Relaxed structures: HfNb2Si2C5

In HfNb2Si2C5, one Nb atom in 6 (site 2 of 2) was replaced by Fe or Ta. All runs used one cell of 30 atoms, in which the atoms and the lattice relaxed.

HfNb2Si2C5 (Cm), relaxed in PBEsol:
{"group": "Cm", "cell": {"a": 5.663, "b": 3.27, "c": 13.988, "beta": 97.81}, "sites": [["C", "2a", 0.0955, 0.5, 0.785], ["C", "2a", 0.1312, 0, 0.3945], ["C", "2a", 0.3695, 0.5, 0.6068], ["C", "2a", 0.4063, 0, 0.2204], ["C", "2a", 0.4987, 0.5, 0.9961], ["Hf", "2a", 0.0512, 0, 0.1557], ["Nb", "2a", 0.1474, 0.5, 0.9422], ["Nb", "2a", 0.1832, 0, 0.5485], ["Si", "2a", 0.416, 0.5, 0.7469], ["Si", "2a", 0.451, 0, 0.354]]}

Fe substituting for Nb (site 2 of 2) in HfNb2Si2C5 (Cm), 1 in 6, spin-polarized, relaxed in PBEsol:
30
Lattice="4.88 -2.8175 -0.0061 4.8803 2.8181 -0.003 -1.6395 0.9466 13.7484" pbc="T T T"
C -0.005 0.005 0.054
C 3.247 0.002 0.051
C 6.503 0.003 0.067
Nb 1.621 -0.933 0.818
Nb 4.872 -0.937 0.815
Nb 3.252 1.879 0.817
C 1.624 -0.931 2.974
C 4.872 -0.941 2.971
C 3.241 1.886 2.974
Si 3.258 0.011 3.53
Si 6.488 0.011 3.525
Si 4.873 2.808 3.53
C 3.308 0.038 5.444
C 6.438 0.04 5.439
C 4.875 2.752 5.444
Nb 1.621 0.944 6.185
Fe 4.874 0.943 6.19
Nb 8.127 0.943 6.179
C 3.248 -1.875 8.291
C 1.621 0.942 8.294
C 4.875 0.943 8.261
Si 4.875 -0.91 8.828
Si 3.271 1.869 8.831
Si 6.479 1.869 8.828
C 4.877 -0.929 10.683
C 3.256 1.877 10.685
C 6.497 1.877 10.683
Hf 3.251 -1.877 11.581
Hf 1.624 0.941 11.584
Hf 4.877 0.941 11.603

Ta substituting for Nb (site 2 of 2) in HfNb2Si2C5 (Cm), 1 in 6, relaxed in PBEsol:
30
Lattice="4.9044 -2.8315 -0.0046 4.9049 2.8324 -0.0023 -1.6446 0.9495 13.8581" pbc="T T T"
C 3.267 0.003 0.049
C 4.901 2.833 0.049
C 6.535 0.003 0.053
Nb 1.633 -0.94 0.8
Nb 4.9 -0.944 0.798
Nb 3.265 1.891 0.8
C 1.629 -0.939 2.98
C 4.897 -0.941 2.977
C 3.262 1.893 2.979
Si 3.264 0.004 3.505
Si 6.533 0.005 3.502
Si 4.898 2.835 3.505
C 3.27 0.01 5.448
C 6.526 0.008 5.446
C 4.897 2.827 5.448
Nb 3.264 -1.883 6.25
Nb 1.627 0.947 6.252
Ta 4.9 0.947 6.259
C 3.267 -1.887 8.387
C 1.633 0.946 8.389
C 4.902 0.946 8.378
Si 4.902 -0.944 8.948
Si 1.634 -0.942 8.95
Si 3.266 1.891 8.951
C 4.903 -0.939 10.798
C 3.27 1.888 10.801
C 6.535 1.888 10.798
Hf 3.268 -1.887 11.693
Hf 1.633 0.945 11.696
Hf 4.903 0.945 11.701
